Relaxed structures: MnCu2Ga

In MnCu2Ga, one Mn atom in 8 was replaced by V, Cr or Co. All runs used one cell of 32 atoms, in which the atoms and the lattice relaxed.

MnCu2Ga (Fm-3m), spin-polarized, relaxed in PBEsol:
{"group": "Fm-3m", "cell": {"a": 5.843}, "sites": [["Cu", "8c", 0.25, 0.25, 0.25], ["Ga", "4b", 0, 0, 0.5], ["Mn", "4a", 0, 0, 0]]}

V substituting for Mn in MnCu2Ga (Fm-3m), 1 in 8, spin-polarized, relaxed in PBEsol:
{"group": "Fm-3m", "cell": {"a": 11.7}, "sites": [["Cu", "32f", 0.124, 0.124, 0.376], ["Cu", "32f", 0.1265, 0.1265, 0.1265], ["Ga", "8c", 0.25, 0.25, 0.25], ["Ga", "24e", 0, 0, 0.2472], ["Mn", "4b", 0, 0, 0.5], ["Mn", "24d", 0, 0.25, 0.25], ["V", "4a", 0, 0, 0]]}

V substituting for Mn in MnCu2Ga (Fm-3m), 1 in 8, spin-polarized, relaxed in r2SCAN:
{"group": "Fm-3m", "cell": {"a": 11.836}, "sites": [["Cu", "32f", 0.1245, 0.1245, 0.3755], ["Cu", "32f", 0.1262, 0.1262, 0.1262], ["Ga", "8c", 0.25, 0.25, 0.25], ["Ga", "24e", 0, 0, 0.2476], ["Mn", "4b", 0, 0, 0.5], ["Mn", "24d", 0, 0.25, 0.25], ["V", "4a", 0, 0, 0]]}

Cr substituting for Mn in MnCu2Ga (Fm-3m), 1 in 8, spin-polarized, relaxed in PBEsol:
{"group": "Fm-3m", "cell": {"a": 11.691}, "sites": [["Cr", "4a", 0, 0, 0], ["Cu", "32f", 0.1246, 0.1246, 0.3754], ["Cu", "32f", 0.1261, 0.1261, 0.1261], ["Ga", "8c", 0.25, 0.25, 0.25], ["Ga", "24e", 0, 0, 0.2483], ["Mn", "4b", 0, 0, 0.5], ["Mn", "24d", 0, 0.25, 0.25]]}

Cr substituting for Mn in MnCu2Ga (Fm-3m), 1 in 8, spin-polarized, relaxed in r2SCAN:
{"group": "Fm-3m", "cell": {"a": 11.831}, "sites": [["Cr", "4a", 0, 0, 0], ["Cu", "32f", 0.1249, 0.1249, 0.3751], ["Cu", "32f", 0.1261, 0.1261, 0.1261], ["Ga", "8c", 0.25, 0.25, 0.25], ["Ga", "24e", 0, 0, 0.2487], ["Mn", "4b", 0, 0, 0.5], ["Mn", "24d", 0, 0.25, 0.25]]}

Co substituting for Mn in MnCu2Ga (Fm-3m), 1 in 8, spin-polarized, relaxed in PBEsol:
{"group": "Fm-3m", "cell": {"a": 11.663}, "sites": [["Co", "4a", 0, 0, 0], ["Cu", "32f", 0.124, 0.124, 0.124], ["Cu", "32f", 0.1251, 0.1251, 0.3749], ["Ga", "8c", 0.25, 0.25, 0.25], ["Ga", "24e", 0, 0, 0.2494], ["Mn", "4b", 0, 0, 0.5], ["Mn", "24d", 0, 0.25, 0.25]]}

Co substituting for Mn in MnCu2Ga (Fm-3m), 1 in 8, spin-polarized, relaxed in r2SCAN:
{"group": "Fm-3m", "cell": {"a": 11.811}, "sites": [["Co", "4a", 0, 0, 0], ["Cu", "32f", 0.123, 0.123, 0.123], ["Cu", "32f", 0.1253, 0.1253, 0.3747], ["Ga", "8c", 0.25, 0.25, 0.25], ["Ga", "24e", 0, 0, 0.2515], ["Mn", "4b", 0, 0, 0.5], ["Mn", "24d", 0, 0.25, 0.25]]}
